Relaxed structures: PbCd2STe2

Biaxial strain was applied to PbCd2STe2 in the (001) plane. Positive strain is tensile. Indices refer to the conventional cell of the ordered crystal (Imm2). The atoms and the rest of the lattice relaxed, so that the only stress is the imposed one.

PbCd2STe2 (Imm2), unstable to distortion according to a learned potential, relaxed in HSE06 (VASP):
{"group": "Imm2", "cell": {"a": 4.489, "b": 4.764, "c": 19.828}, "sites": [["Cd", "2b", 0, 0.5, 0.3375], ["Cd", "2b", 0, 0.5, 0.6727], ["Pb", "2b", 0, 0.5, 0.9839], ["S", "2a", 0, 0, 0.9043], ["Te", "2a", 0, 0, 0.2587], ["Te", "2a", 0, 0, 0.593]]}

PbCd2STe2 (Imm2), unstable to distortion according to a learned potential, relaxed in PBEsol (Quantum ESPRESSO):
{"group": "Imm2", "cell": {"a": 4.438, "b": 4.732, "c": 19.579}, "sites": [["Cd", "2a", 0, 0, 0.3378], ["Cd", "2a", 0, 0, 0.6724], ["Pb", "2a", 0, 0, 0.9832], ["S", "2b", 0, 0.5, 0.9042], ["Te", "2b", 0, 0.5, 0.2591], ["Te", "2b", 0, 0.5, 0.5932]]}

PbCd2STe2 (Imm2), +0.5% biaxial strain in the (001) plane, relaxed in HSE06 (VASP):
{"group": "Imm2", "cell": {"a": 4.511, "b": 4.787, "c": 19.686}, "sites": [["Cd", "2b", 0, 0.5, 0.3376], ["Cd", "2b", 0, 0.5, 0.6728], ["Pb", "2b", 0, 0.5, 0.9836], ["S", "2a", 0, 0, 0.9042], ["Te", "2a", 0, 0, 0.2588], ["Te", "2a", 0, 0, 0.5931]]}

PbCd2STe2 (Imm2), +0.5% biaxial strain in the (001) plane, relaxed in PBEsol (Quantum ESPRESSO):
{"group": "Imm2", "cell": {"a": 4.46, "b": 4.756, "c": 19.428}, "sites": [["Cd", "2b", 0, 0.5, 0.3379], ["Cd", "2b", 0, 0.5, 0.6725], ["Pb", "2b", 0, 0.5, 0.9829], ["S", "2a", 0, 0, 0.9042], ["Te", "2a", 0, 0, 0.2592], ["Te", "2a", 0, 0, 0.5933]]}

PbCd2STe2 (Imm2), +0.5% biaxial strain in the (001) plane, relaxed in r2SCAN (VASP):
{"group": "Imm2", "cell": {"a": 4.509, "b": 4.801, "c": 19.589}, "sites": [["Cd", "2a", 0, 0, 0.3377], ["Cd", "2a", 0, 0, 0.6727], ["Pb", "2a", 0, 0, 0.983], ["S", "2b", 0, 0.5, 0.904], ["Te", "2b", 0, 0.5, 0.2593], ["Te", "2b", 0, 0.5, 0.5933]]}

PbCd2STe2 (Imm2), +1% biaxial strain in the (001) plane, relaxed in HSE06 (VASP):
{"group": "Imm2", "cell": {"a": 4.534, "b": 4.811, "c": 19.539}, "sites": [["Cd", "2b", 0, 0.5, 0.3377], ["Cd", "2b", 0, 0.5, 0.6728], ["Pb", "2b", 0, 0.5, 0.9833], ["S", "2a", 0, 0, 0.9042], ["Te", "2a", 0, 0, 0.2589], ["Te", "2a", 0, 0, 0.5931]]}

PbCd2STe2 (Imm2), +1% biaxial strain in the (001) plane, relaxed in PBEsol (Quantum ESPRESSO):
{"group": "Imm2", "cell": {"a": 4.482, "b": 4.78, "c": 19.273}, "sites": [["Cd", "2a", 0, 0, 0.338], ["Cd", "2a", 0, 0, 0.6725], ["Pb", "2a", 0, 0, 0.9826], ["S", "2b", 0, 0.5, 0.9041], ["Te", "2b", 0, 0.5, 0.2594], ["Te", "2b", 0, 0.5, 0.5933]]}

PbCd2STe2 (Imm2), +1% biaxial strain in the (001) plane, relaxed in r2SCAN (VASP):
{"group": "Imm2", "cell": {"a": 4.531, "b": 4.825, "c": 19.433}, "sites": [["Cd", "2a", 0, 0, 0.3379], ["Cd", "2a", 0, 0, 0.6728], ["Pb", "2a", 0, 0, 0.9826], ["S", "2b", 0, 0.5, 0.904], ["Te", "2b", 0, 0.5, 0.2594], ["Te", "2b", 0, 0.5, 0.5933]]}

PbCd2STe2 (Imm2), +1.5% biaxial strain in the (001) plane, relaxed in HSE06 (VASP):
{"group": "Imm2", "cell": {"a": 4.556, "b": 4.835, "c": 19.39}, "sites": [["Cd", "2b", 0, 0.5, 0.3378], ["Cd", "2b", 0, 0.5, 0.6729], ["Pb", "2b", 0, 0.5, 0.983], ["S", "2a", 0, 0, 0.9041], ["Te", "2a", 0, 0, 0.2591], ["Te", "2a", 0, 0, 0.5931]]}

PbCd2STe2 (Imm2), +1.5% biaxial strain in the (001) plane, relaxed in PBEsol (Quantum ESPRESSO):
{"group": "Imm2", "cell": {"a": 4.505, "b": 4.803, "c": 19.116}, "sites": [["Cd", "2a", 0, 0, 0.3382], ["Cd", "2a", 0, 0, 0.6726], ["Pb", "2a", 0, 0, 0.9823], ["S", "2b", 0, 0.5, 0.9041], ["Te", "2b", 0, 0.5, 0.2595], ["Te", "2b", 0, 0.5, 0.5934]]}

PbCd2STe2 (Imm2), +1.5% biaxial strain in the (001) plane, relaxed in r2SCAN (VASP):
{"group": "Imm2", "cell": {"a": 4.554, "b": 4.849, "c": 19.273}, "sites": [["Cd", "2b", 0, 0.5, 0.338], ["Cd", "2b", 0, 0.5, 0.6729], ["Pb", "2b", 0, 0.5, 0.9823], ["S", "2a", 0, 0, 0.9039], ["Te", "2a", 0, 0, 0.2596], ["Te", "2a", 0, 0, 0.5934]]}

PbCd2STe2 (Imm2), +1.5% biaxial strain in the (001) plane, other dimensions held, relaxed in HSE06 (VASP):
{"group": "Imm2", "cell": {"a": 4.556, "b": 4.835, "c": 19.832}, "sites": [["Cd", "2a", 0, 0, 0.3376], ["Cd", "2a", 0, 0, 0.6729], ["Pb", "2a", 0, 0, 0.9838], ["S", "2b", 0, 0.5, 0.9042], ["Te", "2b", 0, 0.5, 0.2586], ["Te", "2b", 0, 0.5, 0.5929]]}

PbCd2STe2 (Imm2), +1.5% biaxial strain in the (001) plane, other dimensions held, relaxed in PBEsol (Quantum ESPRESSO):
{"group": "Imm2", "cell": {"a": 4.505, "b": 4.803, "c": 19.58}, "sites": [["Cd", "2a", 0, 0, 0.3379], ["Cd", "2a", 0, 0, 0.6726], ["Pb", "2a", 0, 0, 0.9832], ["S", "2b", 0, 0.5, 0.9041], ["Te", "2b", 0, 0.5, 0.259], ["Te", "2b", 0, 0.5, 0.5932]]}

PbCd2STe2 (Imm2), +1.5% biaxial strain in the (001) plane, other dimensions held, relaxed in r2SCAN (VASP):
{"group": "Imm2", "cell": {"a": 4.554, "b": 4.849, "c": 19.743}, "sites": [["Cd", "2a", 0, 0, 0.3377], ["Cd", "2a", 0, 0, 0.6729], ["Pb", "2a", 0, 0, 0.9831], ["S", "2b", 0, 0.5, 0.9039], ["Te", "2b", 0, 0.5, 0.2591], ["Te", "2b", 0, 0.5, 0.5932]]}
